Crystal record: WCrO6 (P21/m)

WCrO6 was modelled from WMoO6 (P21/m; itself made from MoO3 by substitution) by replacing Mo by Cr.

Method
We optimised the atoms and lattice with plane-wave rev-vdW-DF2 in VASP, keeping the symmetry. We then ran r2SCAN+rVV10 (VASP) on the result.

Computing times, on virtual CPUs of a shared server
Method | k-points | One run
rev-vdW-DF2 (VASP) | 8×8×2 | 2.8 min on 8 CPUs
r2SCAN+rVV10 (VASP) | 8×8×2 | 7.2 min on 8 CPUs
One run is the wall time to compute the 16-atom cell from scratch, at fixed geometry with those k-points, plus any analysis of its bands, orbitals and charges, which differs between methods.

The properties listed below are for a state with no moment on Cr. Spin-orbit coupling is left out of the properties listed below, though the crystal holds W. In rev-vdW-DF2, the conduction edge lies off the points of symmetry and was only roughly located, which at times puts the electron mass 10% or more off.

Structure
The crystal is monoclinic (P21/m). Its primitive cell in POSCAR format:
WCrO6
1.0
3.8956 0 0.0085
0 3.6209 0
-0.0459 0 13.8431
O Cr W
12 2 2
Direct
0.4723 0.75 0.7021
0.5277 0.25 0.2979
0.9715 0.25 0.7659
0.0285 0.75 0.2341
0.5093 0.75 0.4423
0.4907 0.25 0.5577
0.9951 0.25 0.0671
0.0049 0.75 0.9329
0.9888 0.75 0.5801
0.4805 0.25 0.9059
0.0112 0.25 0.4199
0.5195 0.75 0.0941
0.3966 0.75 0.5896
0.6034 0.25 0.4104
0.9439 0.25 0.8891
0.0561 0.75 0.1109

Cr has 5 O at 1.59 to 2.09 Å; W has 5 O at 1.71 to 2.10 Å.

Properties
Band gap (eV): rev-vdW-DF2 gives 0.99, r2SCAN+rVV10 gives 1.19
Formation energy (eV/atom): rev-vdW-DF2 gives −1.920
Volume per atom (Å³): rev-vdW-DF2 gives 12.20
Harmonic-mean electron mass (m_e): rev-vdW-DF2 gives 1.200
Harmonic-mean hole mass (m_e): rev-vdW-DF2 gives 1.72

In rev-vdW-DF2 the gap is indirect; the valence edge is mainly O p; the conduction edge is mainly Cr d.